Lu2RuNi3 (R-3m)

Lu2RuNi3 was modelled from Sc2IrNi3 (R-3m) by replacing Sc by Lu, then replacing Ir by Ru.

Structure relaxed by r2SCAN in our DFT code. Relaxed separately: the hybrid HSE06 (our DFT code), PBEsol (our DFT code) and the machine-learned potential PET-OMat-S.

Computing times, on virtual CPUs of a shared AMD EPYC server
Method | k-points | One run
r2SCAN (our DFT code) | 9×9×9 | 65 s on 1 CPU
PBEsol (our DFT code) | 9×9×9 | 43 s on 1 CPU
r2SCAN-L (VASP) | 9×9×9 | not given
r2SCAN+rVV10 (our DFT code) | 9×9×9 | 42 s on 1 CPU
HSE06 (our DFT code) | 7×7×7 | 38 s on 6 CPUs
PET-OMat-S | n/a | under 1 s on 1 CPU
PBEsol+DMFT (w2dynamics) | 10×10×10 | not given
One run is the wall time to compute the 6-atom cell from scratch, at fixed geometry with those k-points, plus any analysis of its bands, orbitals and charges, which differs between methods. DMFT's k-points and times are for primitive cells, which can have fewer atoms, and one run covers its bands and all the iterations of its loop.

The properties listed below are for a state with no moment on Ni. HSE06 tends to make a metal's bands too wide and its moments too large, so a GGA is often nearer to measurement. The density of states is a broadened average over interpolated bands, and can be 20% or more from the value at the Fermi level itself.

{"space_group": "R-3m (No. 166, hexagonal axes)", "abc_angstrom": [4.958, 4.958, 12.679], "angles": [90, 90, 120], "sites": [["Lu", "6c", 0, 0, 0.3763], ["Ni", "9d", 0, 0.5, 0.5], ["Ru", "3a", 0, 0, 0]]}

Property | r2SCAN | HSE06 | PBEsol | PET-OMat-S
Formation energy (eV/atom) | −0.427 | −0.349 | −0.437 | −0.457
Volume per atom (Å³) | 15.00 | 15.15 | 14.74 | 15.28
Bulk modulus (GPa) | n/a | 145 | 159 | 140
Density of states at E_F (states/eV per atom) | 0.91 | 0.69 | 0.94 | n/a
Shear modulus (GPa) | n/a | 41 | 61 | 53
Debye temperature from elasticity (K) | n/a | 258 | 311 | 291
Highest phonon at Γ (cm⁻¹) | 286 | 278 | 296 | 277

It has no band gap in r2SCAN, and the states at the Fermi level are mainly Ni d and Ru d. It has none in HSE06 either. Dynamical mean-field theory (PBEsol+DMFT in w2dynamics; U = 8.5 eV and J = 0.93 eV on Ni d; U = 4.7 eV and J = 0.62 eV on Ru d; no 4f states) describes the paramagnet at 600 K. Such results depend on U and J. The paramagnet is a Fermi liquid. It has a mass enhancement of 1.4 and no large unscreened d moment.

At 0 K, r2SCAN finds no imaginary vibration at the zone centre.